Relaxed structures: PtNiGeSi

Films of PtNiGeSi with (010) faces were cut to different thicknesses. Each has the bulk's composition, and bare surfaces. Indices refer to the conventional cell of the ordered crystal (P21/m). The in-plane lattice was held at the bulk's, and all atoms relaxed.

PtNiGeSi (P21/m), relaxed in r2SCAN+rVV10:
{"group": "P2_1/m", "cell": {"a": 5.32, "b": 3.531, "c": 6.013, "beta": 90.1}, "sites": [["Ge", "2e", 0.287, 0.75, 0.9179], ["Ni", "2e", 0.0011, 0.25, 0.7869], ["Pt", "2e", 0.4956, 0.75, 0.3093], ["Si", "2e", 0.169, 0.25, 0.4198]]}

The (010) surface of PtNiGeSi (P21/m), 3.5 Å film, relaxed in r2SCAN+rVV10:
8
Lattice="6.012 0.0001 0 -0.0099 5.3204 0 0 0 14.7686" pbc="T T F"
Ge -0.006 4.058 5.811
Si 3.003 1.081 6.786
Ni 4.811 0.002 7.38
Pt 1.37 2.659 7.382
Pt 4.632 2.662 7.386
Ni 1.191 5.318 7.388
Si 2.999 4.239 7.983
Ge 6.009 1.262 8.958

The (010) surface of PtNiGeSi (P21/m), 5.3 Å film, relaxed in r2SCAN+rVV10:
12
Lattice="6.012 0.0001 0 -0.0099 5.3204 0 0 0 16.5372" pbc="T T F"
Ge 0.425 3.78 6.436
Pt 4.161 2.735 6.598
Si 2.663 0.864 6.695
Ni 4.756 0.02 6.836
Ge 5.537 1.631 8.269
Pt 1.779 2.632 8.269
Si 3.405 4.327 8.269
Ni 1.157 5.283 8.269
Ni 4.756 0.02 9.701
Si 2.663 0.864 9.842
Pt 4.161 2.735 9.939
Ge 0.425 3.78 10.102

The (010) surface of PtNiGeSi (P21/m), 7.1 Å film, relaxed in r2SCAN+rVV10:
16
Lattice="6.012 0.0001 0 -0.0099 5.3204 0 0 0 18.3058" pbc="T T F"
Ge 0.498 3.718 6.33
Si 2.794 0.875 6.659
Pt 4.274 2.743 6.653
Ni 4.85 0.004 6.793
Ni 1.298 5.282 8.134
Pt 1.845 2.627 8.179
Si 3.521 4.363 8.319
Ge 5.556 1.528 8.353
Si 2.481 0.958 9.986
Ge 0.446 3.792 9.953
Pt 4.157 2.694 10.127
Ni 4.704 0.038 10.172
Ni 1.152 5.316 11.513
Si 3.208 4.446 11.647
Pt 1.728 2.578 11.653
Ge 5.504 1.602 11.976
